Relaxed structures: RbAsF6

A uniaxial stress strained RbAsF6 along [0001]. Positive strain is tensile. Indices refer to the conventional cell of the ordered crystal (R-3). The atoms and the rest of the lattice relaxed, so that the only stress is the imposed one.

RbAsF6 (R-3), -0.8% uniaxial strain along [0001], relaxed in PBE (VASP) (doubtful):
{"group": "R-3", "cell": {"a": 5.676, "c": 15.429}, "sites": [["As", "3a", 0, 0, 0], ["F", "18f", 0.0451, 0.5764, 0.6001], ["Rb", "3b", 0, 0, 0.5]]}

RbAsF6 (R-3), -1.6% uniaxial strain along [0001], relaxed in PBE (VASP) (doubtful):
{"group": "R-3", "cell": {"a": 5.689, "c": 15.304}, "sites": [["As", "3a", 0, 0, 0], ["F", "18f", 0.0454, 0.5755, 0.5996], ["Rb", "3b", 0, 0, 0.5]]}

RbAsF6 (R-3), -2.4% uniaxial strain along [0001], relaxed in PBE (VASP) (doubtful):
{"group": "R-3", "cell": {"a": 5.705, "c": 15.18}, "sites": [["As", "3a", 0, 0, 0], ["F", "18f", 0.046, 0.4708, 0.5992], ["Rb", "3b", 0, 0, 0.5]]}

RbAsF6 (R-3), -2.4% uniaxial strain along [0001], other dimensions held, relaxed in PBE (VASP) (doubtful):
{"group": "R-3", "cell": {"a": 5.665, "c": 15.18}, "sites": [["As", "3a", 0, 0, 0], ["F", "18f", 0.0422, 0.4769, 0.5991], ["Rb", "3b", 0, 0, 0.5]]}
